Computed properties of Ni3Co4 (I4/mmm)

This crystal was derived from Ni3Cu4 (I4/mmm; itself made from Cu by substitution) by replacing Cu by Co.

How was it computed?
The geometry is from PBEsol (VASP, 500 eV cutoff) under symmetry constraints. Single-point runs followed with SCAN (VASP). Values from the machine-learned potential MACE-MPA-0 follow a separate relaxation.

Computing times, on virtual CPUs of a shared Intel Xeon server
Method | k-points | One run
PBEsol (VASP) | 13×13×13 | 2.8 min on 8 CPUs
SCAN (VASP) | 13×13×13 | 8.9 min on 12 CPUs
MACE-MPA-0 | n/a | under 1 s on 1 CPU
One run is the wall time to compute the 7-atom cell from scratch, at fixed geometry with those k-points, plus any analysis of its bands, orbitals and charges, which differs between methods.

The density of states is a broadened average over interpolated bands, and can be 20% or more from the value at the Fermi level itself. The spins were started parallel, and another order may lie lower.

Where are the atoms?
Tetragonal, I4/mmm (No. 139), with a = 2.443 Å, c = 24.310 Å
Ni 4e (0, 0, 0.2862), 2a (0, 0, 0)
Co 4e (0, 0, 0.1425), 4e (0, 0, 0.4280)

What does the calculation predict?
Formation energy (eV/atom): PBEsol gives 0.001, MACE-MPA-0 gives −0.001
Spin moment per atom (μB): PBEsol gives 1.19, SCAN gives 1.34
Volume per atom (Å³): PBEsol gives 10.37, MACE-MPA-0 gives 10.93
Bulk modulus (GPa): MACE-MPA-0 gives 215
Density of states at E_F (states/eV per atom): PBEsol gives 1.12, SCAN gives 0.78

It has no band gap in PBEsol, and the states at the Fermi level are mainly Co d and Ni d.

What is known of its stability?
At 0 K, MACE-MPA-0 finds no imaginary vibration at the zone centre.